Crystal record: SnBiAs3S7 (Cm)

SnBiAs3S7 was derived from GeBi4S7 (Cm) by replacing Ge by Sn, then replacing 75% of the Bi by As in an ordered pattern.

Method
We optimised the atoms and lattice with plane-wave PBEsol in VASP, keeping the symmetry. We then ran the hybrid HSE06 (VASP) on the result.

Computing times, on virtual CPUs of a shared Intel Xeon server
Method | k-points | One run
PBEsol (VASP) | 7×7×2 | not given
r2SCAN (GPAW) | 7×7×2 | 9.5 min on 8 CPUs
LC-ωPBE (VASP) | 4×4×1 | not given
HSE06 (VASP) | 4×4×1 | not given
One run is the wall time to compute the 12-atom cell from scratch, at fixed geometry with those k-points, plus any analysis of its bands, orbitals and charges, which differs between methods.

A machine-learned potential finds that this structure, once disturbed, distorts and gains at least 24 meV per atom. Spin-orbit coupling is left out of the properties listed below, though the crystal holds Bi. The formation energy's elemental references include the S8 molecule. A review of the runs doubts the band gap from LC-ωPBE (VASP), as the k-mesh, or the interpolation on it, may be too coarse.

Structure
The crystal is monoclinic (Cm). Its primitive cell in POSCAR format:
SnBiAs3S7
1.0
-6.769 -1.8614 -0.102
-6.769 1.8614 -0.102
2.651 0 -10.3403
S Sn Bi As
7 1 1 3
Direct
0.9776 0.9776 0.1985
0.7547 0.7547 0.3547
0.5855 0.5855 0.0166
0.4805 0.4805 0.4603
0.2932 0.2932 0.9905
0.3153 0.3153 0.6693
0.0635 0.0635 0.7328
0.1542 0.1542 0.4647
0.9336 0.9336 0.9308
0.8887 0.8887 0.5535
0.6633 0.6633 0.8478
0.3747 0.3747 0.2448

Properties
Method | Band gap (eV) | Formation energy (eV/atom) | Volume per atom (Å³) | Harmonic-mean electron mass (m_e)
PBEsol | 0.56 | −0.201 | 21.80 | 0.243
HSE06 | 1.02 | n/a | n/a | n/a

In PBEsol the gap is indirect; the conduction edge is mainly As p and S s. LC-ωPBE typically makes a semiconductor's gap 4.5 eV too wide. The hybrid LC-ωPBE in the program VASP disagrees on the band gap, giving 5.65 eV. The machine-learned potential PET-MAD-S 1.6 disagrees on the volume per atom, giving 24.36 Å³.

Stability
At 0 K, the machine-learned potential PET-MAD-S 1.6 finds it unstable, with imaginary vibration at the zone centre (down to 72i cm⁻¹).